Monoclinic ZrSn3Te8 from first principles

This crystal was built from ZrSn3S8 (P2/m; itself made from SnS2 by substitution) by replacing S by Te.

VASP relaxed the cell in rev-vdW-DF2, with PBE PAW potentials (Zr_sv, Sn_d, Te), a 450 eV cutoff, Gaussian smearing of 0.1 eV. That geometry also served for the hybrid HSE06+D3(BJ) (VASP) and r2SCAN+D3(BJ) (GPAW).

Computing times, on virtual CPUs of a shared Intel Xeon server
Method | k-points | One run
rev-vdW-DF2 (VASP) | 4×9×4 | not given
r2SCAN+D3(BJ) (GPAW) | 4×9×4 | 7.5 min on 8 CPUs
HSE06+D3(BJ) (VASP) | 4×8×4 | not given
One run is the wall time to compute the 12-atom cell from scratch, at fixed geometry with those k-points, plus any analysis of its bands, orbitals and charges, which differs between methods. HSE06+D3(BJ) (VASP) takes its exact exchange from every second k-point along each axis.

HSE06+D3(BJ) tends to make a metal's bands too wide and its moments too large, so a GGA is often nearer to measurement. The density of states is a broadened average over interpolated bands, and can be 20% or more from the value at the Fermi level itself.

Formation energy (eV/atom): rev-vdW-DF2 gives −0.282
Volume per atom (Å³): rev-vdW-DF2 gives 31.63
Density of states within 0.4 eV of E_F (states/eV per atom): rev-vdW-DF2 gives 0.58, HSE06+D3(BJ) gives 0.40, r2SCAN+D3(BJ) gives 0.50

It has no band gap in rev-vdW-DF2, and the states at the Fermi level are mainly Te p. It has none in HSE06+D3(BJ) either.

{"space_group": "P2/m (No. 10)", "abc_angstrom": [9.452, 4.136, 9.935], "angles": [90, 102.25, 90], "sites": [["Te", "2n", 0.4683, 0.5, 0.3001], ["Te", "2m", 0.2197, 0, 0.5378], ["Te", "2m", 0.7339, 0, 0.0783], ["Te", "2n", 0.0071, 0.5, 0.7999], ["Zr", "1f", 0, 0.5, 0.5], ["Sn", "2m", 0.2431, 0, 0.2284], ["Sn", "1e", 0.5, 0.5, 0]]}